Relaxed structures: Sb2Te3

One point defect at a time was put into Sb2Te3: Sb vacancy (6-fold site); Te vacancy (site 2 of 3); Sb interstitial. The perfect cell has 40 atoms. Its lattice was held, and the atoms relaxed.

A neutral Sb vacancy (6-fold site) in Sb2Te3 (Pnma), 40-atom cell, relaxed in PBE+D3(BJ) (VASP):
39
Lattice="0 -8.4358 0 12.4876 0 0 0 4.2179 12.0175" pbc="T T T"
Te 7.894 -5.27 0.547
Te 7.894 -1.057 0.547
Sb 1.85 -5.321 0.688
Sb 1.85 -1.006 0.688
Te 11.636 -5.319 1.583
Te 11.636 -1.007 1.583
Sb 6.408 -3.163 1.97
Sb 6.516 -7.381 2.103
Te 2.569 -7.381 2.629
Te 2.722 -3.163 2.565
Te 8.925 -3.163 3.572
Te 9.052 1.054 3.682
Sb 12.422 -3.163 4.101
Te 5.496 -5.275 4.339
Te 5.496 -1.052 4.339
Te 1.653 -5.239 5.126
Te 1.653 -1.088 5.126
Sb 8.095 -5.243 5.54
Sb 8.095 -1.084 5.54
Te 12.023 1.054 6.108
Sb 4.246 -3.163 6.471
Sb 4.357 1.054 6.489
Te 10.86 -3.163 6.621
Te 6.884 -3.163 7.707
Te 6.939 1.054 7.709
Sb 12.36 -5.264 8.224
Sb 12.36 -1.062 8.224
Te 3.402 -5.273 8.391
Te 3.402 -1.053 8.391
Te 9.782 -0.994 9.487
Te 9.782 3.103 9.487
Sb 5.927 -1.079 9.983
Sb 5.927 3.188 9.983
Te 0.814 -3.163 10.418
Te 0.779 1.054 10.366
Te 4.5 1.054 11.44
Te 4.536 -3.163 11.525
Sb 10.633 -3.163 11.476
Sb 10.668 1.054 11.605

A neutral Te vacancy (site 2 of 3) in Sb2Te3 (Pnma), 40-atom cell, relaxed in PBE+D3(BJ) (VASP):
39
Lattice="0 -8.4358 0 12.4876 0 0 0 4.2179 12.0175" pbc="T T T"
Sb 1.781 -5.43 0.592
Te 7.91 -5.274 0.566
Te 7.91 -1.053 0.566
Sb 1.781 -0.897 0.592
Te 11.644 -5.291 1.65
Te 11.644 -1.036 1.65
Sb 6.465 -7.381 2.039
Sb 6.452 -3.163 2.038
Te 2.706 -3.163 2.346
Te 8.986 -3.163 3.587
Te 8.989 1.054 3.586
Sb 0.211 -3.163 3.934
Sb 0.121 1.054 4.094
Te 5.476 -5.276 4.317
Te 5.476 -1.051 4.317
Te 1.718 -5.314 5.304
Te 1.718 -1.013 5.304
Sb 8.086 -5.272 5.502
Sb 8.086 -1.055 5.502
Sb 4.399 -3.163 6.529
Sb 4.408 1.054 6.549
Te 10.914 -3.163 6.58
Te 10.87 1.054 6.553
Te 7.009 -3.163 7.679
Te 7.015 1.054 7.727
Sb 12.364 -5.282 8.064
Sb 12.364 -1.045 8.064
Te 3.485 -5.263 8.438
Te 3.485 -1.064 8.438
Te 9.8 -1.004 9.529
Te 9.8 3.113 9.529
Sb 6.01 -1.073 10.03
Sb 6.01 3.182 10.03
Te 0.755 -3.163 10.306
Te 0.832 1.054 10.445
Sb 10.602 -3.163 11.426
Te 4.558 1.054 11.43
Te 4.514 -3.163 11.51
Sb 10.668 1.054 11.57

A neutral Sb interstitial in Sb2Te3 (Pnma), 40-atom cell, relaxed in PBE+D3(BJ) (VASP):
41
Lattice="0 -8.4358 0 12.4876 0 0 0 4.2179 12.0175" pbc="T T T"
Sb 1.817 -5.392 0.503
Sb 1.787 -1.176 0.504
Te 7.874 -5.09 0.633
Te 7.926 -0.816 0.566
Te 11.675 -5.437 1.654
Te 11.662 -1.155 1.676
Sb 6.438 -7.246 2.045
Sb 6.369 -2.979 1.955
Te 2.707 -7.488 2.425
Te 2.608 -3.271 2.426
Te 8.934 -2.975 3.535
Te 9.005 1.206 3.585
Sb 12.464 -3.367 3.958
Sb 0.181 0.93 3.995
Te 5.473 -4.932 4.107
Te 5.462 -0.839 4.348
Te 1.607 -1.283 5.332
Te 1.619 -5.34 5.368
Sb 8.103 -5.067 5.421
Sb 8.113 -0.875 5.523
Sb 4.679 1.473 6.272
Sb 4.446 -2.947 6.422
Te 10.741 -3.394 6.579
Te 10.825 0.916 6.583
Te 7.03 -3.048 7.648
Sb 2.203 0.701 7.572
Te 7.085 1.113 7.774
Sb 12.227 -5.394 8.13
Sb 12.123 -1.217 8.085
Te 3.579 -5.067 8.389
Te 3.417 -1.536 8.804
Te 9.656 -1.145 9.648
Te 9.705 3.013 9.628
Sb 6.098 3.255 10.013
Sb 6.106 -0.987 10.051
Te 0.677 -3.274 10.331
Te 0.635 0.939 10.44
Te 4.553 1.137 11.366
Sb 10.563 -3.319 11.54
Te 4.632 -3.126 11.549
Sb 10.498 0.938 11.647
